Crystal record: MgHg3SeTe3 (P3m1)

This crystal was derived from MgCd3SeTe3 (P3m1; itself made from CdTe by substitution) by replacing Cd by Hg.

Method
PBEsol: plane-wave DFT (VASP), gave the structure
HSE06: hybrid DFT (VASP), relaxed for itself
PET-MAD-S 1.6: machine-learned potential, relaxed for itself

Computing times, on virtual CPUs of a shared Intel Xeon server
Method | k-points | One run
PBEsol (VASP) | 7×7×2 | 98 s on 1 CPU
r2SCAN (VASP) | 7×7×2 | 4.7 min on 2 CPUs
HSE06 (VASP) | 4×4×1 | 2.5 min on 6 CPUs
M06-SX (VASP) | 4×4×1 | 2.1 min on 8 CPUs
PET-MAD-S 1.6 | n/a | under 1 s on 1 CPU
One run is the wall time to compute the 8-atom cell from scratch, at fixed geometry with those k-points, plus any analysis of its bands, orbitals and charges, which differs between methods. Semilocal runs correct the energies, forces and stresses of HSE06 (VASP) and M06-SX (VASP) for a coarse k-mesh, and a single run's time leaves them out.

Spin-orbit coupling is left out of the properties listed below, though the crystal holds Hg and Te. The HSE06 k-mesh is coarse, which can put its gap about 0.1 eV off.

Structure
The crystal is trigonal (P3m1). Its primitive cell in POSCAR format:
MgHg3SeTe3
1.0
-2.266 3.9248 0
-2.266 -3.9248 0
0 0 14.8025
Mg Se Hg Te
1 1 3 3
Direct
0 0 0.745
0 0 0.4398
0.6667 0.3333 0.0028
0 0 0.2594
0.6667 0.3333 0.492
0.6667 0.3333 0.1928
0.6667 0.3333 0.6836
0 0 0.9346

Mg has 4 Te at 2.77 to 2.81 Å.

Stability
At 0 K, PBEsol finds no imaginary vibration at the zone centre.

Properties
Property | Method and value
Band gap (eV) | PBEsol gives 0.00, HSE06 gives 0.19
Formation energy (eV/atom) | PBEsol gives −0.307, HSE06 gives −0.453, PET-MAD-S 1.6 gives −0.429
Volume per atom (Å³) | PBEsol gives 32.91, HSE06 gives 33.46, PET-MAD-S 1.6 gives 33.67
Bulk modulus (GPa) | PBEsol gives 42, PET-MAD-S 1.6 gives 39
Shear modulus (GPa) | PBEsol gives 12, PET-MAD-S 1.6 gives 11
Debye temperature from elasticity (K) | PBEsol gives 140, PET-MAD-S 1.6 gives 136

It has no band gap in PBEsol.